Relaxed structures: BaNi2GeAs

The Ge and As atoms of BaNi2GeAs were arranged in different patterns on the sites that they share. All patterns used one cell of 10 atoms with 4 of these sites, and the atoms and the lattice relaxed.

BaNi2GeAs (C2/m), C2/m order with 44% unlike pairs, unstable to distortion according to a learned potential, relaxed in PBEsol (VASP):
{"group": "C2/m", "cell": {"a": 12.027, "b": 4.148, "c": 8.482, "beta": 112.35}, "sites": [["As", "4i", 0.1616, 0.5, 0.1018], ["Ba", "4i", 0, 0, 0.7551], ["Ge", "4i", 0.1577, 0.5, 0.5955], ["Ni", "4i", 0.2481, 0, 0.5989], ["Ni", "4i", 0.2485, 0, 0.0969]]}

BaNi2GeAs (C2/m), C2/m order with 56% unlike pairs, unstable to distortion according to a learned potential, relaxed in PBEsol (VASP):
{"group": "C2/m", "cell": {"a": 12.004, "b": 4.155, "c": 8.49, "beta": 112.7}, "sites": [["As", "4i", 0.1496, 0, 0.3429], ["Ba", "2b", 0, 0.5, 0], ["Ba", "2d", 0, 0.5, 0.5], ["Ge", "4i", 0.1711, 0, 0.8556], ["Ni", "4i", 0.2447, 0.5, 0.3553], ["Ni", "4i", 0.2485, 0, 0.161]]}

BaNi2GeAs (Cm), relaxed in PBEsol (VASP):
{"group": "Cm", "cell": {"a": 11.808, "b": 4.152, "c": 4.225, "beta": 109.31}, "sites": [["As", "2a", 0.3412, 0, 0.8798], ["Ba", "2a", 0.4986, 0.5, 0.4979], ["Ge", "2a", 0.1593, 0.5, 0.1265], ["Ni", "2a", 0.2491, 0, 0.3029], ["Ni", "2a", 0.253, 0.5, 0.7056]]}
